Crystal record: Cu3HgC (Pm-3m)

This crystal was built from Ni3HgC (Pm-3m; itself made from MgCNi3 by substitution) by replacing Ni by Cu.

Method
Structure relaxed by PBE in our DFT code. Relaxed separately: the machine-learned potential MACE-MPA-0 and r2SCAN (VASP).

Computing times, on virtual CPUs of a shared Intel Xeon (Granite Rapids) server
Method | k-points | One run
PBE (our DFT code) | 9×9×9 | 17 s on 1 CPU
r2SCAN (VASP) | 9×9×9 | not given
MACE-MPA-0 | n/a | under 1 s on 1 CPU
One run is the wall time to compute the 5-atom cell from scratch, at fixed geometry with those k-points, plus any analysis of its bands, orbitals and charges, which differs between methods.

The density of states is a broadened average over interpolated bands, and can be 20% or more from the value at the Fermi level itself. PBE: This metal's shear constants change too much with the k-mesh or smearing to give. The formation energy's elemental references include diamond-cubic C.

Structure
data_Cu3HgC
_symmetry_space_group_name_H-M 'Pm-3m'
_symmetry_Int_Tables_number 221
_cell_length_a 4.009
_cell_length_b 4.009
_cell_length_c 4.009
_cell_angle_alpha 90
_cell_angle_beta 90
_cell_angle_gamma 90
loop_
_atom_site_label
_atom_site_fract_x
_atom_site_fract_y
_atom_site_fract_z
C1 0.5 0.5 0.5
Cu1 0 0.5 0.5
Hg1 0 0 0

Stability
At 0 K, PBE finds no imaginary vibration at the zone centre. In PBE it is unstable against its elements.

Properties
Formation energy (eV/atom): PBE gives 0.402, MACE-MPA-0 gives 0.436
Volume per atom (Å³): PBE gives 12.88, MACE-MPA-0 gives 12.81, r2SCAN gives 12.60
Bulk modulus (GPa): PBE gives 136, MACE-MPA-0 gives 118
Density of states at E_F (states/eV per atom): PBE gives 0.31, r2SCAN gives 0.28
Highest phonon at Γ (cm⁻¹): PBE gives 549, MACE-MPA-0 gives 428

It has no band gap in PBE, and the states at the Fermi level are mainly Cu d, Hg s and C p.